Relaxed structures: KH

In KH, a fraction x of the K atoms was replaced by Rb. Every composition used one cell of 8 atoms with 4 of these sites, and the atoms and the lattice relaxed.

KH (Fm-3m), relaxed in PBEsol (VASP):
{"group": "Fm-3m", "cell": {"a": 5.604}, "sites": [["H", "4b", 0, 0, 0.5], ["K", "4a", 0, 0, 0]]}

KH (Fm-3m), relaxed in TPSS (VASP):
{"group": "Fm-3m", "cell": {"a": 5.685}, "sites": [["H", "4b", 0, 0, 0.5], ["K", "4a", 0, 0, 0]]}

RbKH2 (P4/mmm), relaxed in PBEsol (VASP):
{"group": "P4/mmm", "cell": {"a": 4.086, "c": 5.783}, "sites": [["H", "1b", 0, 0, 0.5], ["H", "1c", 0.5, 0.5, 0], ["K", "1d", 0.5, 0.5, 0.5], ["Rb", "1a", 0, 0, 0]]}

RbKH2 (P4/mmm), relaxed in PBE (Quantum ESPRESSO):
{"group": "P4/mmm", "cell": {"a": 4.161, "c": 5.888}, "sites": [["H", "1b", 0, 0, 0.5], ["H", "1c", 0.5, 0.5, 0], ["K", "1d", 0.5, 0.5, 0.5], ["Rb", "1a", 0, 0, 0]]}

RbKH2 (P4/mmm), relaxed in TPSS (VASP):
{"group": "P4/mmm", "cell": {"a": 4.153, "c": 5.877}, "sites": [["H", "1b", 0, 0, 0.5], ["H", "1c", 0.5, 0.5, 0], ["K", "1d", 0.5, 0.5, 0.5], ["Rb", "1a", 0, 0, 0]]}

RbH (Fm-3m), relaxed in PBEsol (VASP):
{"group": "Fm-3m", "cell": {"a": 5.927}, "sites": [["H", "4b", 0, 0, 0.5], ["Rb", "4a", 0, 0, 0]]}
